Computed properties of AuSnBi (P3m1)

The starting structure is a calculated one from the Alexandria database (agm001263876).

Method
We optimised the atoms and lattice with plane-wave PBEsol in VASP, keeping the symmetry. We then ran the hybrid HSE06 (VASP) on the result. For comparison we relaxed it with the machine-learned potential PET-OMat-S.

Computing times, on virtual CPUs of a shared Intel Xeon server
Method | k-points | One run
PBEsol (VASP) | 11×11×8 | not given
r2SCAN (GPAW) | 11×11×8 | 2 min on 4 CPUs
OFR2 (VASP) | 11×11×8 | not given
r2SCAN-L (VASP) | 11×11×8 | not given
HSE06 (VASP) | 10×10×8 | not given
PET-OMat-S | n/a | under 1 s on 1 CPU
One run is the wall time to compute the 3-atom cell from scratch, at fixed geometry with those k-points, plus any analysis of its bands, orbitals and charges, which differs between methods. HSE06 (VASP) takes its exact exchange from every second k-point along each axis.

PBEsol: This metal's shear constants change too much with the k-mesh or smearing to give. The Fermi velocity is from interpolated bands, which at times puts it 10 to 20% too low. HSE06 tends to make a metal's bands too wide and its moments too large, so a GGA is often nearer to measurement. The density of states is a broadened average over interpolated bands, and can be 20% or more from the value at the Fermi level itself.

Structure
data_AuSnBi
_symmetry_space_group_name_H-M 'P3m1'
_symmetry_Int_Tables_number 156
_cell_length_a 4.222
_cell_length_b 4.222
_cell_length_c 5.046
_cell_angle_alpha 90
_cell_angle_beta 90
_cell_angle_gamma 120
loop_
_atom_site_label
_atom_site_fract_x
_atom_site_fract_y
_atom_site_fract_z
Sn1 0.3333 0.6667 0.2576
Au1 0 0 0.0022
Bi1 0.6667 0.3333 0.7029

Properties
Property | Method and value
Formation energy (eV/atom) | PBEsol gives −0.081, PET-OMat-S gives −0.060
Volume per atom (Å³) | PBEsol gives 25.96, PET-OMat-S gives 27.51
Bulk modulus (GPa) | PBEsol gives 57, PET-OMat-S gives 42
Density of states at E_F (states/eV per atom) | PBEsol gives 0.47, HSE06 gives 0.40
Highest phonon at Γ (cm⁻¹) | PBEsol gives 132, PET-OMat-S gives 125
Mean Fermi velocity (10⁵ m/s) | PBEsol gives 10.7, HSE06 gives 12.5

It has no band gap in PBEsol. It has none in HSE06 either.

Stability
At 0 K, PBEsol finds no imaginary vibration at the zone centre.